Ca4Ir3RhAg2 (Cm)

This crystal was built from Ca2Rh2Zn (Immm) by replacing Zn by Ag, then replacing 75% of the Rh by Ir in an ordered pattern.

Method
Structure relaxed by r2SCAN in a DFT program. Relaxed separately: PBEsol and the machine-learned potential MACE-MPA-0.

Computing times, on virtual CPUs of a shared AMD EPYC server
Method | k-points | One run
r2SCAN | 7×7×5 | 3.5 min on 1 CPU
PBEsol | 7×7×5 | 2.4 min on 1 CPU
r2SCAN+SOC | 7×7×5 | 2.7 min on 4 CPUs
MACE-MPA-0 | n/a | under 1 s on 1 CPU
One run is the wall time to compute the 10-atom cell from scratch, at fixed geometry with those k-points, plus any analysis of its bands, orbitals and charges, which differs between methods.

The density of states is a broadened average over interpolated bands, and can be 20% or more from the value at the Fermi level itself.

Structure
Monoclinic, Cm (No. 8), with a = 6.957 Å, b = 8.828 Å, c = 6.955 Å, β = 94.4°
Ca 4b (0.498, 0.196, 0.999), 4b (0.001, 0.195, 0.501)
Ag 2a (0.753, 0, 0.753), 2a (0.247, 0, 0.247)
Ir 2a (0.134, 0, 0.866), 2a (0.628, 0, 0.372), 2a (0.372, 0, 0.628)
Rh 2a (0.868, 0, 0.132)

Properties
Property | r2SCAN | PBEsol | MACE-MPA-0
Formation energy (eV/atom) | −0.339 | −0.249 | −0.305
Volume per atom (Å³) | 21.29 | 20.77 | 21.85
Bulk modulus (GPa) | n/a | 95 | 82
Density of states within 0.4 eV of E_F (states/eV per atom) | 0.57 | 0.62 | n/a
Shear modulus (GPa) | n/a | 36 | 26
Debye temperature from elasticity (K) | n/a | 251 | 218

It has no band gap in r2SCAN.

Stability
At 0 K, r2SCAN finds no imaginary vibration at the zone centre. Its r2SCAN energy of mixing from Ca2Rh2Ag and Ca2Ir2Ag in the Immm structure is +8 meV/atom.